Crystal record: Nb3MoAl2B2 (P3m1)

This crystal was derived from Nb3CrAl2C2 (P3m1) by replacing C by B, then replacing Cr by Mo.

Method
The geometry is from r2SCAN (our DFT code, 500 eV cutoff) under symmetry constraints. Single-point runs followed with RPA@r2SCAN (VASP). Values from the hybrid HSE06 (our DFT code) and PBEsol (our DFT code) follow a separate relaxation.

Computing times, on virtual CPUs of a shared AMD EPYC server
Method | k-points | One run
r2SCAN (our DFT code) | 14×14×3 | 63 s on 1 CPU
r2SCAN (VASP) | 14×14×3 | not given
PBEsol (our DFT code) | 14×14×3 | 39 s on 1 CPU
TPSS (VASP) | 14×14×3 | not given
MS-B86bl (VASP) | 14×14×3 | not given
HSE06 (our DFT code) | 11×11×3 | 98 s on 4 CPUs
HISS (our DFT code) | 11×11×3 | 94 s on 4 CPUs
RPA@r2SCAN (VASP) | n/a | not given
One run is the wall time to compute the 8-atom cell from scratch, at fixed geometry with those k-points, plus any analysis of its bands, orbitals and charges, which differs between methods. The RPA's time for a cell covers about twenty starts of its program, on the primitive cell and several k-meshes, which count as one run.

The RPA's numerical error is about 5 meV per atom in a crystal with a clear gap and 15 in one without, or at times three times that, so it doesn't resolve smaller differences. HSE06 tends to make a metal's bands too wide and its moments too large, so a GGA is often nearer to measurement. The density of states is a broadened average over interpolated bands, and can be 20% or more from the value at the Fermi level itself.

Properties
Property | Method and value
Formation energy (eV/atom) | r2SCAN gives −0.444, HSE06 gives −0.503, PBEsol gives −0.418, RPA@r2SCAN gives −0.431
Volume per atom (Å³) | r2SCAN gives 14.87, HSE06 gives 14.67, PBEsol gives 14.63
Bulk modulus (GPa) | PBEsol gives 169
Density of states at E_F (states/eV per atom) | r2SCAN gives 0.38, HSE06 gives 0.31, PBEsol gives 0.38
Shear modulus (GPa) | PBEsol gives 110
Debye temperature from elasticity (K) | PBEsol gives 560
Highest phonon at Γ (cm⁻¹) | PBEsol gives 682

It has no band gap in r2SCAN, and the states at the Fermi level are mainly Nb d and Mo d. It has none in HSE06 or HISS either.

Stability
At 0 K, PBEsol finds no imaginary vibration at the zone centre.

Structure
The crystal is trigonal, P3m1 (No. 156), with a = 3.155 Å, c = 13.795 Å. Its sites are B 1c (2/3, 1/3, 0.4242), 1c (2/3, 1/3, 0.9145); Al 1a (0, 0, 0.6786), 1b (1/3, 2/3, 0.1695); Mo 1b (1/3, 2/3, 0.8305); Nb 1a (0, 0, 0.0081), 1a (0, 0, 0.3315), 1b (1/3, 2/3, 0.5172).